Computed properties of InB2N2P (P3m1)

This crystal was derived from AlB2N2P (P3m1; itself made from BN by substitution) by replacing Al by In.

Structure relaxed by r2SCAN in the program VASP. Also run on that structure: the hybrid HSE03 (VASP). Relaxed separately: PBEsol (Quantum ESPRESSO) and the machine-learned potential MACE-MPA-0.

Computing times, on virtual CPUs of a shared server
Method | k-points | One run
r2SCAN (VASP) | 11×11×4 | not given
r2SCAN (GPAW) | 11×11×4 | 2.6 min on 4 CPUs
PBEsol (Quantum ESPRESSO) | 11×11×4 | not given
LAK (VASP) | 11×11×4 | not given
HSE03 (VASP) | 6×6×2 | not given
MACE-MPA-0 | n/a | under 1 s on 1 CPU
One run is the wall time to compute the 6-atom cell from scratch, at fixed geometry with those k-points, plus any analysis of its bands, orbitals and charges, which differs between methods.

A machine-learned potential finds that this structure, once disturbed, distorts and gains at least 196 meV per atom. The formation energy's elemental references include orthorhombic P.

{"space_group": "P3m1 (No. 156)", "abc_angstrom": [3.143, 3.143, 7.801], "angles": [90, 90, 120], "sites": [["B", "1a", 0, 0, 0.0542], ["B", "1b", 0.3333, 0.6667, 0.326], ["N", "1b", 0.3333, 0.6667, 0.5114], ["N", "1a", 0, 0, 0.2526], ["In", "1c", 0.6667, 0.3333, 0.6423], ["P", "1c", 0.6667, 0.3333, 0.9635]]}

In has 3 N at 2.08 and 1 P at 2.51 Å.

Property | r2SCAN | HSE03 | PBEsol | MACE-MPA-0
Band gap (eV) | 0.56 | 1.05 | 0.34 | n/a
Formation energy (eV/atom) | −0.165 | n/a | −0.154 | −0.101
Volume per atom (Å³) | 11.12 | n/a | 10.97 | 10.94
Harmonic-mean electron mass (m_e) | 0.227 | n/a | 0.219 | n/a
Harmonic-mean hole mass (m_e) | 0.32 | n/a | 0.32 | n/a

In r2SCAN the gap is direct; the valence edge is mainly P p and N p.

At 0 K, MACE-MPA-0 finds it unstable against strain.